Relaxed structures: Ti3Sn

Superlattices of Ti3Sn and Ti3Al were built with (001) interfaces. Each has n planes of Sn and then n of Al, and n was varied. Each stands free: its atoms and lattice relaxed, so the two kinds of layer share one in-plane lattice. The two pure crystals are given unstrained, in the same structure.

Ti6AlSn (P-6m2), 1 + 1 superlattice, relaxed in PBEsol:
{"group": "P-6m2", "cell": {"a": 5.767, "c": 4.664}, "sites": [["Al", "1d", "1/3", "2/3", 0.5], ["Sn", "1e", "2/3", "1/3", 0], ["Ti", "3j", 0.1684, 0.3367, 0], ["Ti", "3k", 0.3313, 0.1657, 0.5]]}

Ti6AlSn (P-6m2), 1 + 1 superlattice, relaxed in HSE06:
{"group": "P-6m2", "cell": {"a": 5.804, "c": 4.683}, "sites": [["Al", "1a", 0, 0, 0], ["Sn", "1f", "2/3", "1/3", 0.5], ["Ti", "3j", 0.5003, 0.0005, 0], ["Ti", "3k", 0.1637, 0.3274, 0.5]]}

Ti6AlSn (P-3m1), 2 + 2 superlattice, relaxed in PBEsol:
{"group": "P-3m1", "cell": {"a": 5.77, "c": 9.313}, "sites": [["Al", "2d", "1/3", "2/3", 0.6234], ["Sn", "2d", "1/3", "2/3", 0.1243], ["Ti", "6i", 0.1665, 0.3329, 0.8696], ["Ti", "6i", 0.1675, 0.335, 0.3786]]}

Ti6AlSn (P-3m1), 2 + 2 superlattice, relaxed in HSE06:
{"group": "P-3m1", "cell": {"a": 5.803, "c": 9.357}, "sites": [["Al", "2d", "1/3", "2/3", 0.623], ["Sn", "2d", "1/3", "2/3", 0.1238], ["Ti", "6i", 0.1678, 0.3356, 0.8684], ["Ti", "6i", 0.1686, 0.3371, 0.378]]}
